Relaxed structures: Rb2GeClBr3

One point defect at a time was put into Rb2GeClBr3: Cl vacancy; Br vacancy (6-fold site). The perfect cell has 35 atoms. Its lattice was held, and the atoms relaxed.

Rb2GeClBr3 (Immm), relaxed in PBEsol (GPAW):
{"group": "Immm", "cell": {"a": 5.163, "b": 5.38, "c": 17.079}, "sites": [["Br", "2d", 0, 0.5, 0], ["Br", "4i", 0, 0, 0.1627], ["Cl", "2b", 0, 0.5, 0.5], ["Ge", "2a", 0, 0, 0], ["Rb", "4i", 0, 0, 0.3607]]}

A neutral Cl vacancy in Rb2GeClBr3 (Immm), 35-atom cell, spin-polarized, relaxed in PBEsol (GPAW):
{"group": "C2/m", "cell": {"a": 16.397, "b": 17.079, "c": 11.644, "beta": 133.33}, "sites": [["Br", "2a", 0, 0, 0], ["Br", "4h", 0, 0.1633, 0.5], ["Br", "4i", 0.1031, 0.5, 0.3974], ["Br", "4i", 0.2062, 0, 0.7942], ["Br", "8j", 0.0937, 0.3378, 0.9067], ["Br", "8j", 0.2055, 0.1619, 0.2999], ["Cl", "4i", 0.0953, 0, 0.3885], ["Cl", "4i", 0.1912, 0.5, 0.8088], ["Ge", "2c", 0, 0, 0.5], ["Ge", "4i", 0.0897, 0.5, 0.9083], ["Ge", "4i", 0.2031, 0, 0.2963], ["Rb", "4h", 0, 0.3642, 0.5], ["Rb", "8j", 0.1068, 0.1371, 0.9046], ["Rb", "8j", 0.211, 0.3575, 0.3192]]}

A neutral Br vacancy (6-fold site) in Rb2GeClBr3 (Immm), 35-atom cell, spin-polarized, relaxed in PBEsol (GPAW):
{"group": "C2/m", "cell": {"a": 16.397, "b": 17.079, "c": 11.644, "beta": 133.33}, "sites": [["Br", "4h", 0, 0.1631, 0.5], ["Br", "4i", 0.1162, 0.5, 0.4249], ["Br", "4i", 0.2078, 0, 0.8001], ["Br", "8j", 0.0929, 0.3378, 0.8865], ["Br", "8j", 0.1793, 0.1618, 0.2697], ["Cl", "2b", 0, 0.5, 0], ["Cl", "4i", 0.0841, 0, 0.3755], ["Cl", "4i", 0.2102, 0.5, 0.8148], ["Ge", "2c", 0, 0, 0.5], ["Ge", "4i", 0.0903, 0.5, 0.8856], ["Ge", "4i", 0.1694, 0, 0.2538], ["Rb", "4h", 0, 0.3631, 0.5], ["Rb", "8j", 0.1046, 0.1395, 0.8993], ["Rb", "8j", 0.1988, 0.3609, 0.3028]]}
